Computed properties of PtNi2Te3SeS2 (P1)

This crystal was built from PtPd2Te3Se3 (R3; itself made from PdTe2 by substitution) by replacing Pd by Ni, then replacing 66.7% of the Se by S in an ordered pattern.

The geometry is from r2SCAN+rVV10 (VASP, 450 eV cutoff). Single-point runs followed with SOGGA11 (VASP). Values from rev-vdW-DF2 (VASP) follow a separate relaxation.

Computing times, on virtual CPUs of a shared AMD EPYC server
Method | k-points | One run
r2SCAN+rVV10 (VASP) | 7×7×7 | not given
rev-vdW-DF2 (VASP) | 7×7×7 | not given
SOGGA11 (VASP) | 7×7×7 | not given
PBEsol+DMFT (w2dynamics) | 6×6×6 | 24 min on 8 CPUs
One run is the wall time to compute the 9-atom cell from scratch, at fixed geometry with those k-points, plus any analysis of its bands, orbitals and charges, which differs between methods. DMFT's k-points and times are for primitive cells, which can have fewer atoms, and one run covers its bands and all the iterations of its loop.

The properties listed below are for a state with no moment on Ni. The formation energy's elemental references include the S8 molecule. SOGGA11 is a GGA of the Minnesota family, which keeps the gradient expansion to second order and was otherwise fitted to molecules. The density of states is a broadened average over interpolated bands, and can be 20% or more from the value at the Fermi level itself. The k-mesh alone can make changes of about 3% in the density of states, so its trend here is hardly resolved.

{"space_group": "P1 (No. 1)", "abc_angstrom": [6.231, 6.233, 6.27], "angles": [61.98, 61.97, 62.08], "sites": [["S", "1a", 0.4106, 0.0662, 0.7592], ["S", "1a", 0.761, 0.4096, 0.0618], ["Se", "1a", 0.0734, 0.7708, 0.414], ["Ni", "1a", 0.0077, 0.0125, 0.9982], ["Ni", "1a", 0.667, 0.6756, 0.6817], ["Te", "1a", 0.5958, 0.8928, 0.25], ["Te", "1a", 0.8977, 0.2512, 0.5903], ["Te", "1a", 0.2435, 0.5896, 0.906], ["Pt", "1a", 0.3433, 0.3317, 0.3389]]}

Property | r2SCAN+rVV10 | rev-vdW-DF2 | SOGGA11
Formation energy (eV/atom) | −0.331 | −0.320 | n/a
Volume per atom (Å³) | 19.99 | 19.91 | n/a
Density of states within 0.4 eV of E_F (states/eV per atom) | 0.42 | 0.47 | 0.48

It has no band gap in r2SCAN+rVV10, and the states at the Fermi level are mainly Ni d and Te p. Dynamical mean-field theory (PBEsol+DMFT in w2dynamics; U = 8.5 eV and J = 0.93 eV on Ni d; a static U of 3 eV on S p and 3 eV on Se p and 2 eV on Te p) describes the paramagnet at 600 K. Such results depend on U and J, and some true Mott insulators stay metals. The paramagnet is a Fermi liquid. It has a mass enhancement of 1.1 and no large unscreened d moment.